Relaxed structures: TaMo2WAs6

A uniaxial stress strained TaMo2WAs6 along [010]. Positive strain is tensile. Indices refer to the conventional cell of the ordered crystal (Cm). The atoms and the rest of the lattice relaxed, so that the only stress is the imposed one.

TaMo2WAs6 (Cm), -1.5% uniaxial strain along [010], relaxed in PBEsol (GPAW):
{"group": "Cm", "cell": {"a": 13.377, "b": 3.219, "c": 9.665, "beta": 124.25}, "sites": [["As", "2a", 0.0832, 0.5, 0.3126], ["As", "2a", 0.1027, 0, 0.6245], ["As", "2a", 0.1254, 0, 0.0528], ["As", "2a", 0.3783, 0.5, 0.9527], ["As", "2a", 0.3944, 0.5, 0.3694], ["As", "2a", 0.4145, 0, 0.6853], ["Mo", "2a", 0.2499, 0.5, 0.6253], ["Mo", "2a", 0.351, 0, 0.1349], ["Ta", "2a", 0.1533, 0.5, 0.8693], ["W", "2a", 0.2473, 0, 0.3732]]}

TaMo2WAs6 (Cm), +1.5% uniaxial strain along [010], relaxed in PBEsol (GPAW):
{"group": "Cm", "cell": {"a": 13.187, "b": 3.318, "c": 9.545, "beta": 123.76}, "sites": [["As", "2a", 0.0841, 0.5, 0.3103], ["As", "2a", 0.1034, 0, 0.6269], ["As", "2a", 0.123, 0, 0.0501], ["As", "2a", 0.3795, 0.5, 0.9544], ["As", "2a", 0.3944, 0.5, 0.3686], ["As", "2a", 0.4135, 0, 0.6872], ["Mo", "2a", 0.2498, 0.5, 0.6255], ["Mo", "2a", 0.3514, 0, 0.1346], ["Ta", "2a", 0.153, 0.5, 0.8695], ["W", "2a", 0.2479, 0, 0.3728]]}

TaMo2WAs6 (Cm), +3% uniaxial strain along [010], relaxed in PBEsol (GPAW):
{"group": "Cm", "cell": {"a": 13.118, "b": 3.367, "c": 9.497, "beta": 123.55}, "sites": [["As", "2a", 0.0847, 0.5, 0.3095], ["As", "2a", 0.1037, 0, 0.6277], ["As", "2a", 0.1223, 0, 0.0488], ["As", "2a", 0.38, 0.5, 0.9556], ["As", "2a", 0.3942, 0.5, 0.3681], ["As", "2a", 0.4129, 0, 0.6878], ["Mo", "2a", 0.2497, 0.5, 0.6258], ["Mo", "2a", 0.3516, 0, 0.1347], ["Ta", "2a", 0.1528, 0.5, 0.8695], ["W", "2a", 0.2481, 0, 0.3726]]}

TaMo2WAs6 (Cm), +3% uniaxial strain along [010], other dimensions held, relaxed in PBEsol (GPAW):
{"group": "Cm", "cell": {"a": 13.274, "b": 3.367, "c": 9.601, "beta": 123.99}, "sites": [["As", "2a", 0.0855, 0.5, 0.3105], ["As", "2a", 0.1041, 0, 0.6277], ["As", "2a", 0.1247, 0, 0.0496], ["As", "2a", 0.3781, 0.5, 0.9552], ["As", "2a", 0.3937, 0.5, 0.3681], ["As", "2a", 0.412, 0, 0.6868], ["Mo", "2a", 0.2496, 0.5, 0.6257], ["Mo", "2a", 0.3518, 0, 0.1349], ["Ta", "2a", 0.1525, 0.5, 0.869], ["W", "2a", 0.2481, 0, 0.3726]]}
